Relaxed structures: SrTe

Biaxial strain was applied to SrTe in the (110) plane. Positive strain is tensile. The atoms and the rest of the lattice relaxed, so that the only stress is the imposed one.

SrTe (Fm-3m), relaxed in LDA (SIESTA):
{"group": "Fm-3m", "cell": {"a": 6.545}, "sites": [["Sr", "4a", 0, 0, 0], ["Te", "4b", 0, 0, 0.5]]}

SrTe (Fm-3m), -1.2% biaxial strain in the (110) plane, relaxed in PBEsol (Quantum ESPRESSO):
{"group": "Immm", "cell": {"a": 4.615, "b": 4.711, "c": 6.527}, "sites": [["Sr", "2a", 0, 0, 0], ["Te", "2c", 0, 0, 0.5]]}

SrTe (Fm-3m), -1.2% biaxial strain in the (110) plane, relaxed in PBE (VASP):
{"group": "Immm", "cell": {"a": 4.697, "b": 4.794, "c": 6.643}, "sites": [["Sr", "2a", 0, 0, 0], ["Te", "2c", 0, 0, 0.5]]}

SrTe (Fm-3m), -1.2% biaxial strain in the (110) plane, relaxed in LDA (SIESTA):
{"group": "Immm", "cell": {"a": 4.573, "b": 4.668, "c": 6.467}, "sites": [["Sr", "2a", 0, 0, 0], ["Te", "2c", 0, 0, 0.5]]}

SrTe (Fm-3m), +1.2% biaxial strain in the (110) plane, relaxed in PBEsol (Quantum ESPRESSO):
{"group": "Immm", "cell": {"a": 4.633, "b": 4.727, "c": 6.686}, "sites": [["Sr", "2a", 0, 0, 0], ["Te", "2c", 0, 0, 0.5]]}

SrTe (Fm-3m), +1.2% biaxial strain in the (110) plane, relaxed in PBE (VASP):
{"group": "Immm", "cell": {"a": 4.716, "b": 4.812, "c": 6.805}, "sites": [["Sr", "2a", 0, 0, 0], ["Te", "2c", 0, 0, 0.5]]}

SrTe (Fm-3m), +1.2% biaxial strain in the (110) plane, relaxed in LDA (SIESTA):
{"group": "Immm", "cell": {"a": 4.59, "b": 4.684, "c": 6.624}, "sites": [["Sr", "2a", 0, 0, 0], ["Te", "2c", 0, 0, 0.5]]}

SrTe (Fm-3m), +2.4% biaxial strain in the (110) plane, relaxed in PBEsol (Quantum ESPRESSO):
{"group": "Immm", "cell": {"a": 4.597, "b": 4.784, "c": 6.765}, "sites": [["Sr", "2a", 0, 0, 0], ["Te", "2c", 0, 0, 0.5]]}

SrTe (Fm-3m), +2.4% biaxial strain in the (110) plane, relaxed in PBE (VASP):
{"group": "Immm", "cell": {"a": 4.68, "b": 4.869, "c": 6.885}, "sites": [["Sr", "2a", 0, 0, 0], ["Te", "2c", 0, 0, 0.5]]}

SrTe (Fm-3m), +2.4% biaxial strain in the (110) plane, relaxed in LDA (SIESTA):
{"group": "Immm", "cell": {"a": 4.553, "b": 4.739, "c": 6.702}, "sites": [["Sr", "2a", 0, 0, 0], ["Te", "2c", 0, 0, 0.5]]}

SrTe (Fm-3m), +2.4% biaxial strain in the (110) plane, other dimensions held, relaxed in PBEsol (Quantum ESPRESSO):
{"group": "Immm", "cell": {"a": 4.671, "b": 4.784, "c": 6.765}, "sites": [["Sr", "2a", 0, 0, 0], ["Te", "2c", 0, 0, 0.5]]}

SrTe (Fm-3m), +2.4% biaxial strain in the (110) plane, other dimensions held, relaxed in PBE (VASP):
{"group": "Immm", "cell": {"a": 4.754, "b": 4.869, "c": 6.885}, "sites": [["Sr", "2a", 0, 0, 0], ["Te", "2c", 0, 0, 0.5]]}

SrTe (Fm-3m), +2.4% biaxial strain in the (110) plane, other dimensions held, relaxed in LDA (SIESTA):
{"group": "Immm", "cell": {"a": 4.628, "b": 4.739, "c": 6.702}, "sites": [["Sr", "2a", 0, 0, 0], ["Te", "2c", 0, 0, 0.5]]}
